Relaxed structures: VIr

In VIr, every V atom was replaced by Mn, Nb, Mo or Ta. Each began in the structure of VIr, and the atoms and the lattice relaxed within its symmetry.

VIr (Cmmm), relaxed in PBEsol:
{"group": "Cmmm", "cell": {"a": 5.765, "b": 6.672, "c": 2.78}, "sites": [["Ir", "4j", 0, 0.2845, 0.5], ["V", "4g", 0.2038, 0, 0]]}

VIr (Cmmm), relaxed in HSE12s:
{"group": "Cmmm", "cell": {"a": 5.644, "b": 6.686, "c": 2.827}, "sites": [["Ir", "4j", 0, 0.2823, 0.5], ["V", "4g", 0.1998, 0, 0]]}

MnIr (Cmmm), spin-polarized, not the ground state, relaxed in PBEsol:
{"group": "Cmmm", "cell": {"a": 5.677, "b": 6.574, "c": 2.668}, "sites": [["Ir", "4j", 0, 0.29, 0.5], ["Mn", "4g", 0.1995, 0, 0]]}

NbIr (Cmmm), unstable to distortion according to a learned potential, relaxed in PBEsol:
{"group": "Cmmm", "cell": {"a": 6.528, "b": 6.741, "c": 2.848}, "sites": [["Ir", "4j", 0, 0.2933, 0.5], ["Nb", "4g", 0.2103, 0, 0]]}

NbIr (Cmmm), unstable to distortion according to a learned potential, relaxed in r2SCAN:
{"group": "Cmmm", "cell": {"a": 6.503, "b": 6.837, "c": 2.869}, "sites": [["Ir", "4j", 0, 0.2928, 0.5], ["Nb", "4g", 0.2114, 0, 0]]}

NbIr (Cmmm), unstable to distortion according to a learned potential, relaxed in HSE06:
{"group": "Cmmm", "cell": {"a": 6.35, "b": 6.906, "c": 2.866}, "sites": [["Ir", "4j", 0, 0.2923, 0.5], ["Nb", "4g", 0.211, 0, 0]]}

NbIr (Cmmm), unstable to distortion according to a learned potential, relaxed in HSE12s:
{"group": "Cmmm", "cell": {"a": 6.312, "b": 6.914, "c": 2.864}, "sites": [["Ir", "4j", 0, 0.2919, 0.5], ["Nb", "4g", 0.2111, 0, 0]]}

MoIr (Cmmm), unstable to distortion according to a learned potential, relaxed in PBEsol:
{"group": "Cmmm", "cell": {"a": 6.45, "b": 6.609, "c": 2.759}, "sites": [["Ir", "4h", 0.2037, 0.5, 0.5], ["Mo", "4i", 0, 0.1995, 0]]}

MoIr (Cmmm), unstable to distortion according to a learned potential, relaxed in HSE06:
{"group": "Cmmm", "cell": {"a": 6.406, "b": 6.637, "c": 2.765}, "sites": [["Ir", "4j", 0, 0.2982, 0.5], ["Mo", "4g", 0.1963, 0, 0]]}

MoIr (Cmmm), unstable to distortion according to a learned potential, relaxed in HSE12s (doubtful: it relaxed to a cell whose proportions differ from the given one's by over 8%):
{"group": "Cmmm", "cell": {"a": 6.307, "b": 6.714, "c": 2.756}, "sites": [["Ir", "4j", 0, 0.2988, 0.5], ["Mo", "4g", 0.1971, 0, 0]]}

TaIr (Cmmm), unstable to distortion according to a learned potential, relaxed in r2SCAN:
{"group": "Cmmm", "cell": {"a": 6.618, "b": 6.766, "c": 2.853}, "sites": [["Ir", "4j", 0, 0.2904, 0.5], ["Ta", "4g", 0.2166, 0, 0]]}

TaIr (Cmmm), unstable to distortion according to a learned potential, relaxed in HSE06:
{"group": "Cmmm", "cell": {"a": 6.57, "b": 6.815, "c": 2.837}, "sites": [["Ir", "4j", 0, 0.2904, 0.5], ["Ta", "4g", 0.218, 0, 0]]}

TaIr (Cmmm), unstable to distortion according to a learned potential, relaxed in HSE12s:
{"group": "Cmmm", "cell": {"a": 6.549, "b": 6.815, "c": 2.833}, "sites": [["Ir", "4j", 0, 0.2906, 0.5], ["Ta", "4g", 0.2183, 0, 0]]}

TaIr (Cmmm), held on the lattice of VIr, relaxed in PBEsol:
{"group": "Cmmm", "cell": {"a": 5.765, "b": 6.672, "c": 2.78}, "sites": [["Ir", "4j", 0, 0.2826, 0.5], ["Ta", "4g", 0.217, 0, 0]]}

TaIr (Cmmm), held on the lattice of VIr, relaxed in r2SCAN:
{"group": "Cmmm", "cell": {"a": 5.744, "b": 6.728, "c": 2.81}, "sites": [["Ir", "4j", 0, 0.2803, 0.5], ["Ta", "4g", 0.2189, 0, 0]]}

TaIr (Cmmm), held on the lattice of VIr, relaxed in HSE06:
{"group": "Cmmm", "cell": {"a": 5.67, "b": 6.703, "c": 2.826}, "sites": [["Ir", "4j", 0, 0.2792, 0.5], ["Ta", "4g", 0.2185, 0, 0]]}

TaIr (Cmmm), held on the lattice of VIr, relaxed in HSE12s:
{"group": "Cmmm", "cell": {"a": 5.643, "b": 6.686, "c": 2.827}, "sites": [["Ir", "4j", 0, 0.2788, 0.5], ["Ta", "4g", 0.2189, 0, 0]]}
